Relaxed structures: Ag3Sn

The amount of In in Ag3Sn was varied, by putting it in place of one Sn atom in cells of 32 and 16 atoms. In each cell the atoms and the lattice relaxed.

In substituting for Sn in Ag3Sn (Pmmn), 12.5% In, relaxed in PBE (VASP):
{"group": "Imm2", "cell": {"a": 9.74, "b": 12.19, "c": 10.43}, "sites": [["Ag", "4c", 0.2488, 0, 0.663], ["Ag", "4c", 0.2498, 0.5, 0.6623], ["Ag", "4d", 0, 0.1244, 0.0809], ["Ag", "4d", 0, 0.1252, 0.5835], ["Ag", "4d", 0, 0.2488, 0.8374], ["Ag", "4d", 0, 0.2499, 0.3378], ["Ag", "4d", 0, 0.3745, 0.5811], ["Ag", "4d", 0, 0.3745, 0.0813], ["Ag", "8e", 0.2494, 0.1241, 0.9177], ["Ag", "8e", 0.2498, 0.1248, 0.4185], ["In", "2a", 0, 0, 0.8335], ["Sn", "2a", 0, 0, 0.335], ["Sn", "2b", 0, 0.5, 0.333], ["Sn", "2b", 0, 0.5, 0.8332], ["Sn", "8e", 0.2498, 0.2498, 0.1665]]}

In substituting for Sn in Ag3Sn (Pmmn), 25% In, relaxed in PBE (VASP):
{"group": "Fmm2", "cell": {"a": 9.679, "b": 12.136, "c": 10.509}, "sites": [["Ag", "8c", 0, 0.125, 0.0803], ["Ag", "8c", 0, 0.1252, 0.5821], ["Ag", "8c", 0, 0.2495, 0.837], ["Ag", "8d", 0.249, 0, 0.6635], ["Ag", "16e", 0.2492, 0.1243, 0.9184], ["In", "4a", 0, 0, 0.8333], ["Sn", "4a", 0, 0, 0.333], ["Sn", "8b", 0.25, 0.25, 0.1672]]}
